Relaxed structures: HfZrTi2O8

One point defect at a time was put into HfZrTi2O8: Ti vacancy (site 1 of 2); Zr-on-Ti antisite (site 2 of 2); H interstitial. The perfect cell has 24 atoms. Its lattice was held, and the atoms relaxed.

A neutral Zr-on-Ti antisite (site 2 of 2) in HfZrTi2O8 (Cmm2), 24-atom cell, relaxed in PBE (VASP):
24
Lattice="0 6.7315 0 -6.7457 0 0 3.3729 -3.3658 6.224" pbc="T T T"
O -4.757 3.366 0.041
O -1.989 3.366 0.041
Hf 0 0 1.474
O -3.373 1.292 1.462
O 0 2.07 1.48
O 0 4.662 1.48
O -3.373 5.439 1.462
Hf -3.373 3.366 1.586
Zr -3.373 0 3.124
O -1.308 0 3.073
O 1.308 0 3.073
Zr 0 3.366 3.113
O -4.656 3.366 3.209
O -2.09 3.366 3.209
Zr 0 0 4.702
Ti -3.373 3.366 4.707
O 0 -2.077 4.759
O -3.373 -1.331 4.754
O -3.373 1.331 4.754
O 0 2.077 4.759
O -2.032 3.366 6.119
O 2.032 3.366 6.119
Ti -3.373 0 6.207
Ti 0 3.366 6.206

A neutral H interstitial in HfZrTi2O8 (Cmm2), 24-atom cell, spin-polarized, relaxed in PBE (VASP):
25
Lattice="0 6.7315 0 -6.7457 0 0 3.3729 -3.3658 6.224" pbc="T T T"
Ti -3.243 0.136 0.025
O -1.36 0.099 0.011
Ti -0.092 3.376 0.015
O -5.416 6.544 0.028
O -3.463 1.35 1.537
O -0.018 2.095 1.546
O -3.358 5.5 1.544
Hf -3.444 3.442 1.566
O -0.118 4.711 1.551
Hf -0.107 0.044 1.683
Zr -3.455 0.034 3.197
O 1.219 0.015 3.249
O -2.18 3.376 3.233
Zr -0.107 3.423 3.19
O -4.746 3.452 3.201
O -1.356 0.082 3.271
Ti -3.51 3.4 4.66
O -0.098 -1.985 4.834
O -3.388 -1.322 4.832
Ti -0.053 0.118 4.795
O -3.472 1.392 4.821
O -0.006 2.097 4.829
O 1.263 0.015 6.216
O -1.415 0.162 6.219
H -1.926 2.198 6.172
